Relaxed structures: Sc2InN3

A uniaxial stress strained Sc2InN3 along [100]. Positive strain is tensile. Indices refer to the conventional cell of the ordered crystal (Immm). On the cubic axes of the simpler crystal in which Sc and In aren't told apart, [100] is of the type <110>. The atoms and the rest of the lattice relaxed, so that the only stress is the imposed one.

Sc2InN3 (Immm), relaxed in PBE (our DFT code):
{"group": "Immm", "cell": {"a": 3.25, "b": 4.583, "c": 9.675}, "sites": [["In", "2a", 0, 0, 0], ["N", "2d", 0, 0.5, 0], ["N", "4j", 0, 0.5, 0.3237], ["Sc", "4i", 0, 0, 0.3327]]}

Sc2InN3 (Immm), -1.2% uniaxial strain along [100], relaxed in PBE (our DFT code):
{"group": "Immm", "cell": {"a": 3.211, "b": 4.602, "c": 9.684}, "sites": [["In", "2a", 0, 0, 0], ["N", "2d", 0, 0.5, 0], ["N", "4j", 0, 0.5, 0.324], ["Sc", "4i", 0, 0, 0.3329]]}

Sc2InN3 (Immm), -1.2% uniaxial strain along [100], relaxed in LDA (CP2K):
{"group": "Immm", "cell": {"a": 3.158, "b": 4.516, "c": 9.518}, "sites": [["In", "2a", 0, 0, 0], ["N", "2d", 0, 0.5, 0], ["N", "4j", 0, 0.5, 0.3234], ["Sc", "4i", 0, 0, 0.333]]}

Sc2InN3 (Immm), -2.4% uniaxial strain along [100], relaxed in PBE (our DFT code):
{"group": "Immm", "cell": {"a": 3.172, "b": 4.621, "c": 9.697}, "sites": [["In", "2a", 0, 0, 0], ["N", "2d", 0, 0.5, 0], ["N", "4j", 0, 0.5, 0.3243], ["Sc", "4i", 0, 0, 0.3331]]}

Sc2InN3 (Immm), -2.4% uniaxial strain along [100], relaxed in LDA (CP2K):
{"group": "Immm", "cell": {"a": 3.12, "b": 4.531, "c": 9.538}, "sites": [["In", "2a", 0, 0, 0], ["N", "2d", 0, 0.5, 0], ["N", "4j", 0, 0.5, 0.3236], ["Sc", "4i", 0, 0, 0.3331]]}

Sc2InN3 (Immm), -3.6% uniaxial strain along [100], relaxed in PBE (our DFT code):
{"group": "Immm", "cell": {"a": 3.133, "b": 4.639, "c": 9.713}, "sites": [["In", "2a", 0, 0, 0], ["N", "2d", 0, 0.5, 0], ["N", "4j", 0, 0.5, 0.3245], ["Sc", "4i", 0, 0, 0.3333]]}

Sc2InN3 (Immm), -3.6% uniaxial strain along [100], relaxed in r2SCAN (our DFT code):
{"group": "Immm", "cell": {"a": 3.114, "b": 4.609, "c": 9.664}, "sites": [["In", "2a", 0, 0, 0], ["N", "2d", 0, 0.5, 0], ["N", "4j", 0, 0.5, 0.3257], ["Sc", "4i", 0, 0, 0.3333]]}

Sc2InN3 (Immm), -3.6% uniaxial strain along [100], relaxed in LDA (CP2K):
{"group": "Immm", "cell": {"a": 3.081, "b": 4.546, "c": 9.561}, "sites": [["In", "2a", 0, 0, 0], ["N", "2d", 0, 0.5, 0], ["N", "4j", 0, 0.5, 0.3239], ["Sc", "4i", 0, 0, 0.3333]]}

Sc2InN3 (Immm), -3.6% uniaxial strain along [100], other dimensions held, relaxed in PBE (our DFT code):
{"group": "Immm", "cell": {"a": 3.133, "b": 4.583, "c": 9.675}, "sites": [["In", "2a", 0, 0, 0], ["N", "2d", 0, 0.5, 0], ["N", "4j", 0, 0.5, 0.3243], ["Sc", "4i", 0, 0, 0.3332]]}

Sc2InN3 (Immm), -3.6% uniaxial strain along [100], other dimensions held, relaxed in LDA (CP2K):
{"group": "Immm", "cell": {"a": 3.081, "b": 4.5, "c": 9.502}, "sites": [["In", "2a", 0, 0, 0], ["N", "2d", 0, 0.5, 0], ["N", "4j", 0, 0.5, 0.3237], ["Sc", "4i", 0, 0, 0.3333]]}
